Relaxed structures: MgCdGe2As4

A uniaxial stress strained MgCdGe2As4 along [100]. Positive strain is tensile. The atoms and the rest of the lattice relaxed, so that the only stress is the imposed one.

MgCdGe2As4 (I-4), relaxed in PBE0:
{"group": "I-4", "cell": {"a": 5.968, "c": 11.202}, "sites": [["As", "8g", 0.2223, 0.253, 0.3767], ["Cd", "2d", 0, 0.5, 0.75], ["Ge", "2b", 0, 0, 0.5], ["Ge", "2c", 0, 0.5, 0.25], ["Mg", "2a", 0, 0, 0]]}

MgCdGe2As4 (I-4), -1% uniaxial strain along [100], relaxed in HSE06:
{"group": "C2", "cell": {"a": 8.416, "b": 11.26, "c": 5.914, "beta": 134.63}, "sites": [["As", "4c", 0.2218, 0.3767, 0.4751], ["As", "4c", 0.247, 0.1233, 0.9706], ["Cd", "2b", 0, 0.7507, 0.5], ["Ge", "2a", 0, 0.5003, 0], ["Ge", "2b", 0, 0.2496, 0.5], ["Mg", "2a", 0, 0.9993, 0]]}

MgCdGe2As4 (I-4), -1% uniaxial strain along [100], relaxed in PBEsol:
{"group": "C2", "cell": {"a": 8.384, "b": 11.236, "c": 5.891, "beta": 134.62}, "sites": [["As", "4c", 0.2241, 0.3763, 0.4763], ["As", "4c", 0.2481, 0.1238, 0.9741], ["Cd", "2b", 0, 0.7508, 0.5], ["Ge", "2a", 0, 0.5003, 0], ["Ge", "2b", 0, 0.2495, 0.5], ["Mg", "2a", 0, 0.9992, 0]]}

MgCdGe2As4 (I-4), -1% uniaxial strain along [100], relaxed in r2SCAN:
{"group": "C2", "cell": {"a": 8.41, "b": 11.248, "c": 5.91, "beta": 134.63}, "sites": [["As", "4c", 0.2224, 0.3767, 0.4757], ["As", "4c", 0.2469, 0.1233, 0.971], ["Cd", "2b", 0, 0.7507, 0.5], ["Ge", "2a", 0, 0.5003, 0], ["Ge", "2b", 0, 0.2496, 0.5], ["Mg", "2a", 0, 0.9993, 0]]}

MgCdGe2As4 (I-4), -1% uniaxial strain along [100], relaxed in PBE0:
{"group": "C2", "cell": {"a": 8.408, "b": 11.252, "c": 5.908, "beta": 134.63}, "sites": [["As", "4c", 0.2218, 0.3767, 0.475], ["As", "4c", 0.247, 0.1234, 0.9705], ["Cd", "2b", 0, 0.7507, 0.5], ["Ge", "2a", 0, 0.5003, 0], ["Ge", "2b", 0, 0.2496, 0.5], ["Mg", "2a", 0, 0.9993, 0]]}

MgCdGe2As4 (I-4), +1% uniaxial strain along [100], relaxed in HSE06:
{"group": "C2", "cell": {"a": 8.479, "b": 11.16, "c": 5.959, "beta": 134.63}, "sites": [["As", "4c", 0.2213, 0.6232, 0.4744], ["As", "4c", 0.2471, 0.8767, 0.97], ["Cd", "2b", 0, 0.2493, 0.5], ["Ge", "2a", 0, 0.4997, 0], ["Ge", "2b", 0, 0.7504, 0.5], ["Mg", "2a", 0, 0.0007, 0]]}

MgCdGe2As4 (I-4), +1% uniaxial strain along [100], relaxed in PBEsol:
{"group": "C2", "cell": {"a": 8.444, "b": 11.133, "c": 5.934, "beta": 134.62}, "sites": [["As", "4c", 0.2235, 0.6237, 0.4756], ["As", "4c", 0.2482, 0.8763, 0.9737], ["Cd", "2b", 0, 0.2492, 0.5], ["Ge", "2a", 0, 0.4997, 0], ["Ge", "2b", 0, 0.7505, 0.5], ["Mg", "2a", 0, 0.0008, 0]]}

MgCdGe2As4 (I-4), +1% uniaxial strain along [100], relaxed in r2SCAN:
{"group": "C2", "cell": {"a": 8.473, "b": 11.145, "c": 5.955, "beta": 134.64}, "sites": [["As", "4c", 0.2218, 0.6232, 0.4751], ["As", "4c", 0.247, 0.8768, 0.9705], ["Cd", "2b", 0, 0.2493, 0.5], ["Ge", "2a", 0, 0.4997, 0], ["Ge", "2b", 0, 0.7504, 0.5], ["Mg", "2a", 0, 0.0007, 0]]}

MgCdGe2As4 (I-4), +1% uniaxial strain along [100], relaxed in PBE0:
{"group": "C2", "cell": {"a": 8.471, "b": 11.152, "c": 5.953, "beta": 134.63}, "sites": [["As", "4c", 0.2212, 0.6232, 0.4743], ["As", "4c", 0.2471, 0.8767, 0.97], ["Cd", "2b", 0, 0.2493, 0.5], ["Ge", "2a", 0, 0.4997, 0], ["Ge", "2b", 0, 0.7504, 0.5], ["Mg", "2a", 0, 0.0007, 0]]}

MgCdGe2As4 (I-4), +2% uniaxial strain along [100], relaxed in HSE06:
{"group": "C2", "cell": {"a": 8.51, "b": 11.11, "c": 5.945, "beta": 134.28}, "sites": [["As", "4c", 0.2202, 0.6232, 0.4733], ["As", "4c", 0.2472, 0.8768, 0.9707], ["Cd", "2b", 0, 0.2487, 0.5], ["Ge", "2a", 0, 0.4994, 0], ["Ge", "2b", 0, 0.7508, 0.5], ["Mg", "2a", 0, 0.0013, 0]]}

MgCdGe2As4 (I-4), +2% uniaxial strain along [100], relaxed in PBEsol:
{"group": "C2", "cell": {"a": 8.474, "b": 11.081, "c": 5.919, "beta": 134.25}, "sites": [["As", "4c", 0.2223, 0.6236, 0.4745], ["As", "4c", 0.2484, 0.8763, 0.9745], ["Cd", "2b", 0, 0.2484, 0.5], ["Ge", "2a", 0, 0.4993, 0], ["Ge", "2b", 0, 0.7509, 0.5], ["Mg", "2a", 0, 0.0015, 0]]}

MgCdGe2As4 (I-4), +2% uniaxial strain along [100], relaxed in r2SCAN:
{"group": "C2", "cell": {"a": 8.504, "b": 11.094, "c": 5.941, "beta": 134.28}, "sites": [["As", "4c", 0.2207, 0.6231, 0.474], ["As", "4c", 0.2471, 0.8768, 0.9711], ["Cd", "2b", 0, 0.2487, 0.5], ["Ge", "2a", 0, 0.4994, 0], ["Ge", "2b", 0, 0.7507, 0.5], ["Mg", "2a", 0, 0.0013, 0]]}

MgCdGe2As4 (I-4), +2% uniaxial strain along [100], relaxed in PBE0:
{"group": "C2", "cell": {"a": 8.502, "b": 11.103, "c": 5.939, "beta": 134.28}, "sites": [["As", "4c", 0.2201, 0.6232, 0.4733], ["As", "4c", 0.2473, 0.8767, 0.9706], ["Cd", "2b", 0, 0.2487, 0.5], ["Ge", "2a", 0, 0.4994, 0], ["Ge", "2b", 0, 0.7508, 0.5], ["Mg", "2a", 0, 0.0013, 0]]}

MgCdGe2As4 (I-4), +2% uniaxial strain along [100], other dimensions held, relaxed in HSE06:
{"group": "C2", "cell": {"a": 8.533, "b": 11.21, "c": 5.974, "beta": 134.43}, "sites": [["As", "4c", 0.2203, 0.6233, 0.4734], ["As", "4c", 0.2473, 0.8767, 0.9702], ["Cd", "2b", 0, 0.249, 0.5], ["Ge", "2a", 0, 0.4995, 0], ["Ge", "2b", 0, 0.7506, 0.5], ["Mg", "2a", 0, 0.0009, 0]]}

MgCdGe2As4 (I-4), +2% uniaxial strain along [100], other dimensions held, relaxed in PBEsol:
{"group": "C2", "cell": {"a": 8.5, "b": 11.185, "c": 5.951, "beta": 134.43}, "sites": [["As", "4c", 0.2226, 0.6238, 0.4746], ["As", "4c", 0.2485, 0.8762, 0.9739], ["Cd", "2b", 0, 0.2488, 0.5], ["Ge", "2a", 0, 0.4995, 0], ["Ge", "2b", 0, 0.7507, 0.5], ["Mg", "2a", 0, 0.0011, 0]]}

MgCdGe2As4 (I-4), +2% uniaxial strain along [100], other dimensions held, relaxed in r2SCAN:
{"group": "C2", "cell": {"a": 8.527, "b": 11.197, "c": 5.969, "beta": 134.43}, "sites": [["As", "4c", 0.2209, 0.6233, 0.4741], ["As", "4c", 0.2472, 0.8767, 0.9707], ["Cd", "2b", 0, 0.249, 0.5], ["Ge", "2a", 0, 0.4996, 0], ["Ge", "2b", 0, 0.7505, 0.5], ["Mg", "2a", 0, 0.0009, 0]]}

MgCdGe2As4 (I-4), +2% uniaxial strain along [100], other dimensions held, relaxed in PBE0:
{"group": "C2", "cell": {"a": 8.525, "b": 11.202, "c": 5.968, "beta": 134.43}, "sites": [["As", "4c", 0.2203, 0.6233, 0.4733], ["As", "4c", 0.2474, 0.8766, 0.9701], ["Cd", "2b", 0, 0.249, 0.5], ["Ge", "2a", 0, 0.4995, 0], ["Ge", "2b", 0, 0.7506, 0.5], ["Mg", "2a", 0, 0.0009, 0]]}
